Relaxed structures: PbSc2RuO6

Biaxial strain was applied to PbSc2RuO6 in the (0001) plane. Positive strain is tensile. Indices refer to the conventional cell of the ordered crystal (R3). The atoms and the rest of the lattice relaxed, so that the only stress is the imposed one.

PbSc2RuO6 (R3), spin-polarized, relaxed in HSE06:
{"group": "R3", "cell": {"a": 5.465, "c": 14.651}, "sites": [["O", "9b", 0.0048, 0.6684, 0.4634], ["O", "9b", 0.1029, 0.3601, 0.2825], ["Pb", "3a", 0, 0, 0.9839], ["Ru", "3a", 0, 0, 0.5297], ["Sc", "3a", 0, 0, 0.2069], ["Sc", "3a", 0, 0, 0.7292]]}

PbSc2RuO6 (R3), -1% biaxial strain in the (0001) plane, spin-polarized, relaxed in r2SCAN:
{"group": "R3", "cell": {"a": 5.424, "c": 14.797}, "sites": [["O", "9b", 0.002, 0.6714, 0.204], ["O", "9b", 0.0238, 0.4354, 0.0503], ["Pb", "3a", 0, 0, 0.014], ["Ru", "3a", 0, 0, 0.4704], ["Sc", "3a", 0, 0, 0.2717], ["Sc", "3a", 0, 0, 0.7938]]}

PbSc2RuO6 (R3), -1% biaxial strain in the (0001) plane, spin-polarized, relaxed in PBEsol:
{"group": "R3", "cell": {"a": 5.381, "c": 14.807}, "sites": [["O", "9b", 0.0011, 0.6616, 0.8708], ["O", "9b", 0.0253, 0.4352, 0.0503], ["Pb", "3a", 0, 0, 0.0124], ["Ru", "3a", 0, 0, 0.4714], ["Sc", "3a", 0, 0, 0.2716], ["Sc", "3a", 0, 0, 0.7941]]}

PbSc2RuO6 (R3), -1% biaxial strain in the (0001) plane, spin-polarized, relaxed in r2SCAN+rVV10:
{"group": "R3", "cell": {"a": 5.411, "c": 14.725}, "sites": [["O", "9b", 0.0019, 0.6708, 0.2042], ["O", "9b", 0.0233, 0.4357, 0.0498], ["Pb", "3a", 0, 0, 0.0143], ["Ru", "3a", 0, 0, 0.4706], ["Sc", "3a", 0, 0, 0.2719], ["Sc", "3a", 0, 0, 0.7938]]}

PbSc2RuO6 (R3), -1% biaxial strain in the (0001) plane, spin-polarized, relaxed in HSE06:
{"group": "R3", "cell": {"a": 5.41, "c": 14.808}, "sites": [["O", "9b", 0.0046, 0.6693, 0.463], ["O", "9b", 0.1036, 0.3586, 0.2825], ["Pb", "3a", 0, 0, 0.9856], ["Ru", "3a", 0, 0, 0.53], ["Sc", "3a", 0, 0, 0.2062], ["Sc", "3a", 0, 0, 0.7289]]}

PbSc2RuO6 (R3), +1% biaxial strain in the (0001) plane, spin-polarized, relaxed in r2SCAN:
{"group": "R3", "cell": {"a": 5.534, "c": 14.47}, "sites": [["O", "9b", 0.0051, 0.6671, 0.4635], ["O", "9b", 0.1005, 0.3599, 0.2829], ["Pb", "3a", 0, 0, 0.9824], ["Ru", "3a", 0, 0, 0.529], ["Sc", "3a", 0, 0, 0.2077], ["Sc", "3a", 0, 0, 0.7289]]}

PbSc2RuO6 (R3), +1% biaxial strain in the (0001) plane, spin-polarized, relaxed in PBEsol:
{"group": "R3", "cell": {"a": 5.49, "c": 14.455}, "sites": [["O", "9b", 0.0024, 0.6632, 0.8701], ["O", "9b", 0.0283, 0.4341, 0.0503], ["Pb", "3a", 0, 0, 0.016], ["Ru", "3a", 0, 0, 0.4724], ["Sc", "3a", 0, 0, 0.2708], ["Sc", "3a", 0, 0, 0.7923]]}

PbSc2RuO6 (R3), +1% biaxial strain in the (0001) plane, spin-polarized, relaxed in r2SCAN+rVV10:
{"group": "R3", "cell": {"a": 5.521, "c": 14.393}, "sites": [["O", "9b", 0.0044, 0.667, 0.4632], ["O", "9b", 0.1005, 0.3595, 0.2834], ["Pb", "3a", 0, 0, 0.9824], ["Ru", "3a", 0, 0, 0.5287], ["Sc", "3a", 0, 0, 0.2078], ["Sc", "3a", 0, 0, 0.7287]]}

PbSc2RuO6 (R3), +1% biaxial strain in the (0001) plane, spin-polarized, relaxed in HSE06:
{"group": "R3", "cell": {"a": 5.52, "c": 14.5}, "sites": [["O", "9b", 0.0051, 0.6677, 0.4638], ["O", "9b", 0.1022, 0.3616, 0.2824], ["Pb", "3a", 0, 0, 0.9822], ["Ru", "3a", 0, 0, 0.5295], ["Sc", "3a", 0, 0, 0.2076], ["Sc", "3a", 0, 0, 0.7295]]}

PbSc2RuO6 (R3), +2% biaxial strain in the (0001) plane, spin-polarized, relaxed in r2SCAN:
{"group": "R3", "cell": {"a": 5.589, "c": 14.317}, "sites": [["O", "9b", 0.0003, 0.6724, 0.7973], ["O", "9b", 0.0997, 0.3614, 0.2829], ["Pb", "3a", 0, 0, 0.9806], ["Ru", "3a", 0, 0, 0.5287], ["Sc", "3a", 0, 0, 0.2084], ["Sc", "3a", 0, 0, 0.7291]]}

PbSc2RuO6 (R3), +2% biaxial strain in the (0001) plane, spin-polarized, relaxed in PBEsol:
{"group": "R3", "cell": {"a": 5.544, "c": 14.291}, "sites": [["O", "9b", 0.0059, 0.6696, 0.4636], ["O", "9b", 0.0999, 0.3631, 0.283], ["Pb", "3a", 0, 0, 0.9823], ["Ru", "3a", 0, 0, 0.5272], ["Sc", "3a", 0, 0, 0.2086], ["Sc", "3a", 0, 0, 0.7296]]}

PbSc2RuO6 (R3), +2% biaxial strain in the (0001) plane, spin-polarized, relaxed in r2SCAN+rVV10:
{"group": "R3", "cell": {"a": 5.575, "c": 14.239}, "sites": [["O", "9b", 0.005, 0.6671, 0.8697], ["O", "9b", 0.0277, 0.4329, 0.0501], ["Pb", "3a", 0, 0, 0.0193], ["Ru", "3a", 0, 0, 0.4716], ["Sc", "3a", 0, 0, 0.271], ["Sc", "3a", 0, 0, 0.7914]]}

PbSc2RuO6 (R3), +2% biaxial strain in the (0001) plane, spin-polarized, relaxed in HSE06:
{"group": "R3", "cell": {"a": 5.574, "c": 14.359}, "sites": [["O", "9b", 0.0056, 0.667, 0.4643], ["O", "9b", 0.1015, 0.363, 0.2823], ["Pb", "3a", 0, 0, 0.9802], ["Ru", "3a", 0, 0, 0.5293], ["Sc", "3a", 0, 0, 0.2082], ["Sc", "3a", 0, 0, 0.7297]]}

PbSc2RuO6 (R3), +2% biaxial strain in the (0001) plane, other dimensions held, spin-polarized, relaxed in r2SCAN:
{"group": "R3", "cell": {"a": 5.589, "c": 14.629}, "sites": [["O", "9b", 0.0072, 0.6672, 0.4645], ["O", "9b", 0.1006, 0.3613, 0.2821], ["Pb", "3a", 0, 0, 0.9809], ["Ru", "3a", 0, 0, 0.5296], ["Sc", "3a", 0, 0, 0.2073], ["Sc", "3a", 0, 0, 0.7296]]}

PbSc2RuO6 (R3), +2% biaxial strain in the (0001) plane, other dimensions held, spin-polarized, relaxed in PBEsol:
{"group": "R3", "cell": {"a": 5.544, "c": 14.627}, "sites": [["O", "9b", 0.0081, 0.671, 0.4642], ["O", "9b", 0.1005, 0.3631, 0.2821], ["Pb", "3a", 0, 0, 0.9831], ["Ru", "3a", 0, 0, 0.5281], ["Sc", "3a", 0, 0, 0.2075], ["Sc", "3a", 0, 0, 0.7298]]}

PbSc2RuO6 (R3), +2% biaxial strain in the (0001) plane, other dimensions held, spin-polarized, relaxed in r2SCAN+rVV10:
{"group": "R3", "cell": {"a": 5.575, "c": 14.556}, "sites": [["O", "9b", 0.0006, 0.6732, 0.2024], ["O", "9b", 0.0276, 0.4339, 0.0509], ["Pb", "3a", 0, 0, 0.0189], ["Ru", "3a", 0, 0, 0.4707], ["Sc", "3a", 0, 0, 0.2708], ["Sc", "3a", 0, 0, 0.7925]]}

PbSc2RuO6 (R3), +2% biaxial strain in the (0001) plane, other dimensions held, spin-polarized, relaxed in HSE06:
{"group": "R3", "cell": {"a": 5.574, "c": 14.649}, "sites": [["O", "9b", 0.0074, 0.6678, 0.4649], ["O", "9b", 0.1021, 0.3629, 0.2816], ["Pb", "3a", 0, 0, 0.9802], ["Ru", "3a", 0, 0, 0.5301], ["Sc", "3a", 0, 0, 0.2071], ["Sc", "3a", 0, 0, 0.7303]]}
